Crystal record: In5Al2P6As (Imm2)

The starting structure is that of InP (F-43m), with 2/7 of the In replaced by Al and 1/7 of the P replaced by As in one ordered arrangement.

We optimised the atoms and lattice with plane-wave PBE, keeping the symmetry. For comparison we relaxed it with the machine-learned potential PET-OMat-S and r2SCAN.

Computing times, on virtual CPUs of a shared Intel Xeon (Granite Rapids) server
Method | k-points | One run
PBE | 6×6×6 | 1.8 min on 4 CPUs
r2SCAN | 6×6×6 | 2.3 min on 2 CPUs
PET-OMat-S | n/a | under 1 s on 1 CPU
One run is the wall time to compute the 14-atom cell from scratch, at fixed geometry with those k-points, plus any analysis of its bands, orbitals and charges, which differs between methods.

The formation energy's elemental references include orthorhombic P.

The crystal is orthorhombic (Imm2). Its primitive cell in extended XYZ format, in Å:
14
Lattice="0 -4.1373 0 4.1453 0 0 -2.0727 2.0686 20.5071" pbc="T T T"
Al 0 0 17.325
Al 2.073 -2.069 14.746
P 0 -2.069 16.031
P 2.073 0 13.482
P 0 -2.069 10.437
P 2.073 0 7.406
P 0 -2.069 4.374
P 2.073 0 1.341
As 2.073 0 18.697
In 2.073 -2.069 20.335
In 0 0 11.953
In 2.073 -2.069 8.923
In 0 0 5.892
In 2.073 -2.069 2.86

Formation energy (eV/atom): PBE gives −0.326, PET-OMat-S gives −0.318, r2SCAN gives −0.458
Bulk modulus (GPa): PBE gives 64, PET-OMat-S gives 62
Shear modulus (GPa): PBE gives 34, PET-OMat-S gives 34

At 0 K, PBE finds no imaginary vibration at the zone centre.